Relaxed structures: TiSeTe

In a sheet of TiSeTe, one Te atom in 12 was replaced by Sb or I. All runs used one cell of 36 atoms, in which the atoms and the in-plane lattice relaxed.

A sheet of TiSeTe, relaxed in PBE (VASP):
36
Lattice="10.9687 6.3328 0 -10.9687 6.3328 0 0 0 16.3027" pbc="T T F"
Se -1.828 1.055 6.527
Se 1.828 1.055 6.527
Se -7.312 4.222 6.527
Se -3.656 4.222 6.527
Se 0 4.222 6.527
Se 3.656 4.222 6.527
Se 7.312 4.222 6.527
Se -5.484 7.388 6.527
Se -1.828 7.388 6.527
Se 1.828 7.388 6.527
Se 5.484 7.388 6.527
Se 0 10.555 6.527
Ti 0 0 7.94
Ti -5.484 3.166 7.94
Ti -1.828 3.166 7.94
Ti 1.828 3.166 7.94
Ti 5.484 3.166 7.94
Ti -7.312 6.333 7.94
Ti -3.656 6.333 7.94
Ti 0 6.333 7.94
Ti 3.656 6.333 7.94
Ti 7.312 6.333 7.94
Ti -1.828 9.499 7.94
Ti 1.828 9.499 7.94
Te -3.656 2.111 9.792
Te 0 2.111 9.792
Te 3.656 2.111 9.792
Te -9.141 5.277 9.792
Te -5.484 5.277 9.792
Te -1.828 5.277 9.792
Te 1.828 5.277 9.792
Te 5.484 5.277 9.792
Te 9.141 5.277 9.792
Te -3.656 8.444 9.792
Te 0 8.444 9.792
Te 3.656 8.444 9.792

Sb substituting for Te in a sheet of TiSeTe, 1 in 12, relaxed in PBE (VASP):
36
Lattice="10.9102 6.299 0 -10.9102 6.299 0 0 0 16.3027" pbc="T T F"
Se -3.652 4.208 6.506
Se 0 4.221 6.474
Se 3.652 4.208 6.506
Se -9.073 7.338 6.474
Se -5.444 7.347 6.534
Se 5.444 7.347 6.534
Se 9.073 7.338 6.474
Se -1.822 7.359 6.534
Se 1.822 7.359 6.534
Se -3.644 10.49 6.534
Se 0 10.481 6.506
Se 3.644 10.49 6.534
Ti 0 0.003 7.866
Ti -1.816 3.148 7.866
Ti 1.816 3.148 7.866
Ti -7.265 6.294 7.942
Ti 0 6.309 7.942
Ti 7.265 6.294 7.942
Ti -5.449 3.145 7.966
Ti 5.449 3.145 7.966
Ti -3.63 6.296 7.966
Ti 3.63 6.296 7.966
Ti -1.819 9.456 7.966
Ti 1.819 9.456 7.966
Te -3.565 2.097 9.797
Te 3.565 2.097 9.797
Te -5.453 5.248 9.814
Te -1.781 5.189 9.797
Te 1.781 5.189 9.797
Te 5.453 5.248 9.814
Te -9.125 5.312 9.797
Te 9.125 5.312 9.797
Te -3.637 8.399 9.826
Te 0 8.401 9.814
Te 3.637 8.399 9.826
Sb 0 2.1 9.878

I substituting for Te in a sheet of TiSeTe, 1 in 12, relaxed in PBE (VASP):
36
Lattice="11.001 6.3514 0 -11.001 6.3514 0 0 0 16.3027" pbc="T T F"
Se -7.347 4.242 6.517
Se -3.686 4.245 6.505
Se 3.686 4.245 6.505
Se 7.347 4.242 6.517
Se -5.514 7.418 6.517
Se -1.834 7.395 6.517
Se 1.834 7.395 6.517
Se 5.514 7.418 6.517
Se 0 10.564 6.505
Se -1.805 1.075 6.583
Se 1.805 1.075 6.583
Se 0 4.201 6.583
Ti 0 6.328 7.945
Ti -7.355 6.363 7.945
Ti -3.7 6.376 7.933
Ti 3.7 6.376 7.933
Ti 7.355 6.363 7.945
Ti -5.462 9.543 7.933
Ti -1.838 9.486 7.933
Ti 1.838 9.486 7.933
Ti 5.462 9.543 7.933
Ti -1.936 3.235 7.953
Ti 1.936 3.235 7.953
Ti 0 12.585 7.953
I 0 2.117 9.789
Te -5.518 5.303 9.785
Te -1.867 5.32 9.789
Te 1.867 5.32 9.789
Te 5.518 5.303 9.785
Te 0 8.448 9.785
Te -7.294 8.484 9.789
Te -3.667 8.469 9.788
Te 3.667 8.469 9.788
Te 7.294 8.484 9.789
Te -1.84 11.602 9.789
Te 1.84 11.602 9.789
